Computed properties of Ba2SrHg3 (P-3m1)

This crystal was built from SrHg (Pm-3m) by replacing 66.7% of the Sr by Ba in an ordered pattern.

Structure relaxed by PBEsol in the program VASP.

Computing times, on virtual CPUs of a shared server
Method | k-points | One run
PBEsol (VASP) | 8×8×6 | 3.2 min on 1 CPU
One run is the wall time to compute the 6-atom cell from scratch, at fixed geometry with those k-points, plus any analysis of its bands, orbitals and charges, which differs between methods.

The plasma energy is the unscreened one, from the bands' slopes on the Fermi surface, which was sampled on a fine grid of its own, and not on the k-mesh. It is not the plasmon's energy, which is shifted by transitions between bands. Among metals that have been measured, Drude fits to optical data mostly come within 10% of such values for simple and noble metals. They are up to about 40% lower for transition metals and their compounds, and lower still for strongly correlated ones. The mean over directions is a root mean square. Spin-orbit coupling can matter with Hg: in tests on metals with 5d elements, it lowered the plasma energy by 5% typically and 17% at most. The product ρλ of resistivity and mean free path follows from the Fermi surface alone, which was sampled on a fine grid of its own, and not on the k-mesh. It assumes one mean free path λ for all electrons, and gives neither ρ nor λ by itself. The smaller it is, the less resistivity a thin film's or wire's surfaces add. As a guide to real films it is rough: among metals that have been measured, fits to resistivity against thickness match it for some, and are larger for most, at times tenfold. The mean over directions is a harmonic one. Spin-orbit coupling can matter with Hg: in tests on W and Pt, it raised ρλ by 10 to 25%.

The crystal is trigonal (P-3m1). Its primitive cell in POSCAR format:
Ba2SrHg3
1.0
0 -4.0344 -4.0344
-4.0344 4.0344 0
4.0399 4.0399 -4.0399
Ba Sr Hg
2 1 3
Direct
0.3333 0.6667 0.1681
0.6667 0.3333 0.8319
0 0 0.5
0 0 0
0.3333 0.6667 0.6605
0.6667 0.3333 0.3395

Property | PBEsol
Formation energy (eV/atom) | −0.581
Volume per atom (Å³) | 32.88
Drude plasma energy (mean over directions), in eV | 4.34
Resistivity times mean free path, ρλ (mean over directions), in 10⁻¹⁶ Ω m² | 16.4

It has no band gap in PBEsol.

Its PBEsol energy of mixing from SrHg and BaHg in the Pm-3m structure is +3 meV/atom.